Relaxed structures: PbSnZnSe3

One point defect at a time was put into PbSnZnSe3: Zn vacancy; Se vacancy (next to 3 Pb and 3 Sn); Pb vacancy. The perfect cell has 24 atoms. Its lattice was held, and the atoms relaxed.

PbSnZnSe3 (P3m1), relaxed in rev-vdW-DF2 (VASP):
{"group": "P3m1", "cell": {"a": 4.117, "c": 10.383}, "sites": [["Pb", "1a", 0, 0, 0.1464], ["Se", "1a", 0, 0, 0.706], ["Se", "1b", "1/3", "2/3", 0.9762], ["Se", "1c", "2/3", "1/3", 0.3495], ["Sn", "1b", "1/3", "2/3", 0.5079], ["Zn", "1c", "2/3", "1/3", 0.8141]]}

A neutral Zn vacancy in PbSnZnSe3 (P3m1), 24-atom cell, relaxed in rev-vdW-DF2 (VASP):
{"group": "P3m1", "cell": {"a": 8.235, "c": 10.383}, "sites": [["Pb", "1c", "2/3", "1/3", 0.1404], ["Pb", "3d", 0.1651, 0.3301, 0.1442], ["Se", "1a", 0, 0, 0.346], ["Se", "1b", "1/3", "2/3", 0.9763], ["Se", "1c", "2/3", "1/3", 0.6971], ["Se", "3d", 0.0171, 0.5086, 0.3575], ["Se", "3d", 0.1792, 0.3584, 0.6909], ["Se", "3d", 0.3458, 0.1729, 0.9716], ["Sn", "1b", "1/3", "2/3", 0.5301], ["Sn", "3d", 0.3309, 0.1654, 0.511], ["Zn", "3d", 0.5025, 0.005, 0.819]]}

A neutral Se vacancy (next to 3 Pb and 3 Sn) in PbSnZnSe3 (P3m1), 24-atom cell, relaxed in rev-vdW-DF2 (VASP) (doubtful: the cells may differ in a second way, such as a distortion that only some of them made, so their differences needn't come from the stated change):
{"group": "P3m1", "cell": {"a": 8.235, "c": 10.383}, "sites": [["Pb", "1c", "2/3", "1/3", 0.1607], ["Pb", "3d", 0.151, 0.3021, 0.1692], ["Se", "1b", "1/3", "2/3", 0.9716], ["Se", "1c", "2/3", "1/3", 0.6596], ["Se", "3d", 0.0016, 0.5008, 0.3275], ["Se", "3d", 0.1677, 0.3354, 0.6825], ["Se", "3d", 0.3344, 0.1672, 0.9508], ["Sn", "1b", "1/3", "2/3", 0.5201], ["Sn", "3d", 0.3269, 0.1635, 0.5143], ["Zn", "1a", 0, 0, 0.8419], ["Zn", "3d", 0.0156, 0.5078, 0.8568]]}

A neutral Pb vacancy in PbSnZnSe3 (P3m1), 24-atom cell, relaxed in rev-vdW-DF2 (VASP) (doubtful: the cells may differ in a second way, such as a distortion that only some of them made, so their differences needn't come from the stated change):
{"group": "P3m1", "cell": {"a": 8.235, "c": 10.383}, "sites": [["Pb", "3d", 0.3329, 0.1665, 0.1654], ["Se", "1a", 0, 0, 0.958], ["Se", "1b", "1/3", "2/3", 0.6765], ["Se", "1c", "2/3", "1/3", 0.3311], ["Se", "3d", 0.0019, 0.501, 0.9497], ["Se", "3d", 0.1602, 0.3205, 0.3428], ["Se", "3d", 0.3081, 0.154, 0.6711], ["Sn", "1a", 0, 0, 0.5048], ["Sn", "3d", 0.0029, 0.5014, 0.5201], ["Zn", "1c", "2/3", "1/3", 0.8857], ["Zn", "3d", 0.164, 0.328, 0.8478]]}
